Relaxed structures: CsGeBr3

Films of CsGeBr3 with (11-20) faces were cut to different thicknesses. Each has the bulk's composition, and bare surfaces. Indices refer to the conventional cell of the ordered crystal (R3m). On the cubic axes of the simpler crystal in which Br and Ge aren't told apart, (11-20) is of the type {110}. The in-plane lattice was held at the bulk's, and all atoms relaxed.

CsGeBr3 (R3m), relaxed in PBE (GPAW):
{"group": "R3m", "cell": {"a": 8.044, "c": 10.368}, "sites": [["Br", "9b", 0.1747, 0.3494, 0.3126], ["Cs", "3a", 0, 0, 0.9981], ["Ge", "3a", 0, 0, 0.52]]}

The (11-20) surface of CsGeBr3 (R3m), 4.0 Å film, relaxed in PBE (GPAW):
5
Lattice="8.3285 -0.0483 0 -0.2476 5.7837 0 0 0 16.833" pbc="T T F"
Br 2.014 2.838 6.563
Cs 3.526 0.038 8.416
Br 8.063 0.298 8.416
Ge 0.29 2.824 8.416
Br 2.014 2.838 10.27

The (11-20) surface of CsGeBr3 (R3m), 8.0 Å film, relaxed in PBE (GPAW):
10
Lattice="8.3285 -0.0483 0 -0.2476 5.7837 0 0 0 20.8404" pbc="T T F"
Br 2.282 2.829 6.845
Br 8.193 0.212 8.335
Ge 0.213 2.795 8.271
Cs 3.772 0.017 8.757
Br 5.614 2.958 10.331
Br 1.449 2.982 10.509
Cs 7.936 -0.007 12.083
Br 4.029 0.236 12.505
Ge 4.377 2.771 12.569
Br 6.446 2.805 13.996

The (11-20) surface of CsGeBr3 (R3m), 12.0 Å film, relaxed in PBE (GPAW):
15
Lattice="8.3285 -0.0483 0 -0.2476 5.7837 0 0 0 24.8478" pbc="T T F"
Br 2.364 2.758 6.792
Ge 0.279 2.76 8.206
Br 8.239 0.2 8.382
Cs 3.673 5.757 8.687
Br 1.511 3.01 10.43
Br 5.763 2.969 10.492
Cs 8.075 0.038 12.424
Br 3.911 0.234 12.424
Ge 4.079 2.823 12.424
Br 1.511 3.01 14.418
Br 5.763 2.969 14.356
Cs 3.673 5.757 16.161
Br 8.239 0.2 16.465
Ge 0.279 2.76 16.642
Br 2.364 2.758 18.055

The (11-20) surface of CsGeBr3 (R3m), 16.0 Å film, relaxed in PBE (GPAW):
20
Lattice="8.3285 -0.0483 0 -0.2476 5.7837 0 0 0 28.8552" pbc="T T F"
Br 2.342 2.762 6.826
Ge 0.27 2.747 8.259
Br 8.267 0.18 8.418
Cs 3.653 5.745 8.695
Br 5.717 2.929 10.348
Br 1.508 3.001 10.489
Cs 8.148 0.049 12.382
Ge 4.166 2.792 12.387
Br 3.977 0.221 12.459
Br 6.015 2.956 14.159
Br 1.851 2.98 14.696
Br 8.141 0.197 16.396
Cs 3.984 0.073 16.473
Ge 0.002 2.817 16.468
Br 5.672 2.977 18.366
Br 1.552 2.953 18.508
Cs 7.817 5.721 20.16
Br 4.102 0.204 20.438
Ge 4.434 2.723 20.597
Br 6.506 2.738 22.029
